Relaxed structures: Sn2BiSbSe5

In Sn2BiSbSe5, every Sn atom was replaced by Ge or Pb. Each began in the structure of Sn2BiSbSe5, and the atoms and the lattice relaxed within its symmetry.

Sn2BiSbSe5 (Cm), relaxed in SCAN (VASP):
{"group": "Cm", "cell": {"a": 13.318, "b": 5.895, "c": 9.408, "beta": 134.8}, "sites": [["Bi", "2a", 0.1869, 0.5, 0.7972], ["Sb", "2a", 0.3153, 0, 0.2133], ["Se", "2a", 0.0041, 0, 0.011], ["Se", "2a", 0.0872, 0.5, 0.3954], ["Se", "2a", 0.2119, 0, 0.8275], ["Se", "2a", 0.3063, 0.5, 0.2017], ["Se", "2a", 0.4043, 0, 0.6042], ["Sn", "2a", 0.0955, 0, 0.3758], ["Sn", "2a", 0.4885, 0, 0.9739]]}

Sn2BiSbSe5 (Cm), relaxed in MS-B86bl (VASP):
{"group": "Cm", "cell": {"a": 13.369, "b": 5.915, "c": 9.442, "beta": 134.85}, "sites": [["Bi", "2a", 0.1912, 0.5, 0.579], ["Sb", "2a", 0.3164, 0, 0.416], ["Se", "2a", 0.0021, 0, 0.9948], ["Se", "2a", 0.0845, 0.5, 0.7773], ["Se", "2a", 0.2111, 0, 0.5973], ["Se", "2a", 0.305, 0.5, 0.4101], ["Se", "2a", 0.4044, 0, 0.2091], ["Sn", "2a", 0.098, 0, 0.8163], ["Sn", "2a", 0.4873, 0, 0.0001]]}

Sn2BiSbSe5 (Cm), relaxed in HISS (our DFT code):
{"group": "Cm", "cell": {"a": 13.485, "b": 5.868, "c": 9.538, "beta": 134.96}, "sites": [["Bi", "2a", 0.1138, 0, 0.4356], ["Sb", "2a", 0.3846, 0.5, 0.5698], ["Se", "2a", 0.0119, 0, 0.0082], ["Se", "2a", 0.1206, 0.5, 0.4028], ["Se", "2a", 0.2076, 0, 0.7968], ["Se", "2a", 0.3164, 0.5, 0.2357], ["Se", "2a", 0.3887, 0, 0.5818], ["Sn", "2a", 0.2751, 0, 0.1832], ["Sn", "2a", 0.4812, 0, 0.9861]]}

Ge2BiSbSe5 (Cm), relaxed in SCAN (VASP):
{"group": "Cm", "cell": {"a": 12.807, "b": 5.731, "c": 9.053, "beta": 133.44}, "sites": [["Bi", "2a", 0.1777, 0.5, 0.7822], ["Ge", "2a", 0.0819, 0, 0.3586], ["Ge", "2a", 0.4871, 0, 0.973], ["Sb", "2a", 0.3143, 0, 0.2138], ["Se", "2a", 0.0091, 0, 0.0192], ["Se", "2a", 0.0957, 0.5, 0.3939], ["Se", "2a", 0.2238, 0, 0.8295], ["Se", "2a", 0.3116, 0.5, 0.215], ["Se", "2a", 0.3987, 0, 0.6147]]}

Ge2BiSbSe5 (Cm), relaxed in MS-B86bl (VASP):
{"group": "Cm", "cell": {"a": 12.875, "b": 5.746, "c": 9.085, "beta": 133.48}, "sites": [["Bi", "2a", 0.1801, 0.5, 0.7859], ["Ge", "2a", 0.0821, 0, 0.3591], ["Ge", "2a", 0.4849, 0, 0.9731], ["Sb", "2a", 0.3164, 0, 0.218], ["Se", "2a", 0.0085, 0, 0.0194], ["Se", "2a", 0.0926, 0.5, 0.3901], ["Se", "2a", 0.2244, 0, 0.8298], ["Se", "2a", 0.311, 0.5, 0.2113], ["Se", "2a", 0.4, 0, 0.6132]]}

Ge2BiSbSe5 (Cm), relaxed in HISS (our DFT code):
{"group": "Cm", "cell": {"a": 12.912, "b": 5.73, "c": 9.12, "beta": 132.58}, "sites": [["Bi", "2a", 0.1753, 0.5, 0.7832], ["Ge", "2a", 0.0692, 0, 0.3409], ["Ge", "2a", 0.4886, 0, 0.9703], ["Sb", "2a", 0.319, 0, 0.2075], ["Se", "2a", 0.0069, 0, 0.0213], ["Se", "2a", 0.0864, 0.5, 0.3928], ["Se", "2a", 0.2326, 0, 0.8445], ["Se", "2a", 0.3115, 0.5, 0.2058], ["Se", "2a", 0.4105, 0, 0.6336]]}

Pb2BiSbSe5 (Cm), relaxed in PBEsol (our DFT code):
{"group": "Cm", "cell": {"a": 13.272, "b": 5.914, "c": 9.426, "beta": 134.72}, "sites": [["Bi", "2a", 0.1116, 0, 0.405], ["Pb", "2a", 0.2904, 0, 0.1793], ["Pb", "2a", 0.4927, 0, 0.0048], ["Sb", "2a", 0.4081, 0.5, 0.5933], ["Se", "2a", 0, 0, 0.0044], ["Se", "2a", 0.1114, 0.5, 0.4145], ["Se", "2a", 0.181, 0, 0.7747], ["Se", "2a", 0.3081, 0.5, 0.2289], ["Se", "2a", 0.3966, 0, 0.5951]]}

Pb2BiSbSe5 (Cm), relaxed in SCAN (VASP):
{"group": "Cm", "cell": {"a": 13.508, "b": 5.956, "c": 9.528, "beta": 134.49}, "sites": [["Bi", "2a", 0.2166, 0.5, 0.832], ["Pb", "2a", 0.1152, 0, 0.4071], ["Pb", "2a", 0.4851, 0, 0.9824], ["Sb", "2a", 0.3226, 0, 0.2377], ["Se", "2a", 0.0751, 0.5, 0.3791], ["Se", "2a", 0.1964, 0, 0.7991], ["Se", "2a", 0.2989, 0.5, 0.1934], ["Se", "2a", 0.4019, 0, 0.5793], ["Se", "2a", 0.4883, 0.5, 0.9899]]}

Pb2BiSbSe5 (Cm), relaxed in MS-B86bl (VASP):
{"group": "Cm", "cell": {"a": 13.678, "b": 5.983, "c": 9.639, "beta": 134.79}, "sites": [["Bi", "2a", 0.2164, 0.5, 0.6002], ["Pb", "2a", 0.1154, 0, 0.8248], ["Pb", "2a", 0.4845, 0, 0.9849], ["Sb", "2a", 0.3223, 0, 0.4076], ["Se", "2a", 0.0725, 0.5, 0.7663], ["Se", "2a", 0.1995, 0, 0.5979], ["Se", "2a", 0.2995, 0.5, 0.4077], ["Se", "2a", 0.4025, 0, 0.2277], ["Se", "2a", 0.4874, 0.5, 0.9828]]}

Pb2BiSbSe5 (Cm), relaxed in HISS (our DFT code):
{"group": "Cm", "cell": {"a": 13.645, "b": 5.938, "c": 9.582, "beta": 134.03}, "sites": [["Bi", "2a", 0.2233, 0.5, 0.841], ["Pb", "2a", 0.1162, 0, 0.4109], ["Pb", "2a", 0.4857, 0, 0.9854], ["Sb", "2a", 0.3277, 0, 0.2478], ["Se", "2a", 0.0676, 0.5, 0.3739], ["Se", "2a", 0.2049, 0, 0.7977], ["Se", "2a", 0.3006, 0.5, 0.1909], ["Se", "2a", 0.3959, 0, 0.5703], ["Se", "2a", 0.4781, 0.5, 0.9821]]}

Pb2BiSbSe5 (Cm), held on the lattice of Sn2BiSbSe5, relaxed in r2SCAN (our DFT code):
{"group": "Cm", "cell": {"a": 13.36, "b": 5.916, "c": 9.432, "beta": 134.64}, "sites": [["Bi", "2a", 0.1141, 0, 0.4027], ["Pb", "2a", 0.2914, 0, 0.1787], ["Pb", "2a", 0.4959, 0, 0.0101], ["Sb", "2a", 0.4131, 0.5, 0.5921], ["Se", "2a", 0.1065, 0.5, 0.4131], ["Se", "2a", 0.1777, 0, 0.7737], ["Se", "2a", 0.3061, 0.5, 0.2262], ["Se", "2a", 0.3958, 0, 0.5947], ["Se", "2a", 0.4993, 0.5, 0.0086]]}

Pb2BiSbSe5 (Cm), held on the lattice of Sn2BiSbSe5, relaxed in PBEsol (our DFT code):
{"group": "Cm", "cell": {"a": 13.128, "b": 5.85, "c": 9.269, "beta": 134.87}, "sites": [["Bi", "2a", 0.206, 0.5, 0.5955], ["Pb", "2a", 0.1104, 0, 0.8203], ["Pb", "2a", 0.4877, 0, 0.9949], ["Sb", "2a", 0.3132, 0, 0.4066], ["Se", "2a", 0.0847, 0.5, 0.7782], ["Se", "2a", 0.1911, 0, 0.5766], ["Se", "2a", 0.3024, 0.5, 0.4008], ["Se", "2a", 0.4067, 0, 0.2233], ["Se", "2a", 0.4978, 0.5, 0.0038]]}

Pb2BiSbSe5 (Cm), held on the lattice of Sn2BiSbSe5, relaxed in SCAN (VASP):
{"group": "Cm", "cell": {"a": 13.321, "b": 5.895, "c": 9.409, "beta": 134.8}, "sites": [["Bi", "2a", 0.2109, 0.5, 0.8246], ["Pb", "2a", 0.1131, 0, 0.4035], ["Pb", "2a", 0.4858, 0, 0.9802], ["Sb", "2a", 0.3184, 0, 0.2297], ["Se", "2a", 0.0802, 0.5, 0.3854], ["Se", "2a", 0.1932, 0, 0.8021], ["Se", "2a", 0.3006, 0.5, 0.1989], ["Se", "2a", 0.4048, 0, 0.5851], ["Se", "2a", 0.493, 0.5, 0.9906]]}

Pb2BiSbSe5 (Cm), held on the lattice of Sn2BiSbSe5, relaxed in MS-B86bl (VASP):
{"group": "Cm", "cell": {"a": 13.369, "b": 5.915, "c": 9.444, "beta": 134.86}, "sites": [["Bi", "2a", 0.209, 0.5, 0.5958], ["Pb", "2a", 0.1127, 0, 0.8229], ["Pb", "2a", 0.4861, 0, 0.9933], ["Sb", "2a", 0.3167, 0, 0.4076], ["Se", "2a", 0.0791, 0.5, 0.7719], ["Se", "2a", 0.1956, 0, 0.5845], ["Se", "2a", 0.301, 0.5, 0.4037], ["Se", "2a", 0.4057, 0, 0.2256], ["Se", "2a", 0.4941, 0.5, 0.9947]]}

Pb2BiSbSe5 (Cm), held on the lattice of Sn2BiSbSe5, relaxed in HISS (our DFT code):
{"group": "Cm", "cell": {"a": 13.481, "b": 5.866, "c": 9.539, "beta": 134.96}, "sites": [["Bi", "2a", 0.1166, 0, 0.3995], ["Pb", "2a", 0.2933, 0, 0.1785], ["Pb", "2a", 0.4981, 0, 0.0125], ["Sb", "2a", 0.418, 0.5, 0.5928], ["Se", "2a", 0.002, 0, 0.0185], ["Se", "2a", 0.0977, 0.5, 0.3985], ["Se", "2a", 0.1753, 0, 0.7749], ["Se", "2a", 0.307, 0.5, 0.234], ["Se", "2a", 0.392, 0, 0.5908]]}
